Trigonal Ge6S5Se from first principles

Ge6S5Se was derived from Pb6S5Se (Cm; itself made from PbS by substitution) by replacing Pb by Ge.

Method
We optimised the atoms and lattice with plane-wave PBEsol in Quantum ESPRESSO, keeping the symmetry. For comparison we relaxed it with the machine-learned potential PET-OMAD-S and PBE (GPAW).

Computing times, on virtual CPUs of a shared server
Method | k-points | One run
PBEsol (Quantum ESPRESSO) | 9×9×2 | not given
PBE (GPAW) | 9×9×2 | 3.9 min on 4 CPUs
r2SCAN (GPAW) | 9×9×2 | 10 min on 4 CPUs
PET-OMAD-S | n/a | under 1 s on 1 CPU
One run is the wall time to compute the 12-atom cell from scratch, at fixed geometry with those k-points, plus any analysis of its bands, orbitals and charges, which differs between methods.

A machine-learned potential finds that this structure, once disturbed, distorts and gains at least 31 meV per atom. The formation energy's elemental references include the S8 molecule.

Structure
The crystal is trigonal (P-3m1). Its primitive cell in extended XYZ format, in Å:
12
Lattice="3.2918 -1.9005 0.0006 3.2918 1.9005 0.0006 -0.0033 0 18.6164" pbc="T T T"
S 4.581 0 16.955
S 0.192 0 13.893
S 2.387 0 10.833
S 4.583 0 7.779
S 2.389 0 1.393
Se 0.194 0 4.585
Ge 0.192 0 18.483
Ge 2.387 0 15.424
Ge 4.582 0 12.364
Ge 0.193 0 9.304
Ge 2.388 0 6.249
Ge 4.583 0 2.923

Stability
At 0 K, PET-OMAD-S finds it unstable, with imaginary vibration at the zone centre (down to 87i cm⁻¹).

Properties
Property | Method and value
Formation energy (eV/atom) | PBEsol gives −0.278, PET-OMAD-S gives −0.271, PBE gives −0.223
Volume per atom (Å³) | PBEsol gives 19.41, PET-OMAD-S gives 19.43, PBE gives 20.40
Bulk modulus (GPa) | PET-OMAD-S gives 70

It has no band gap in PBEsol.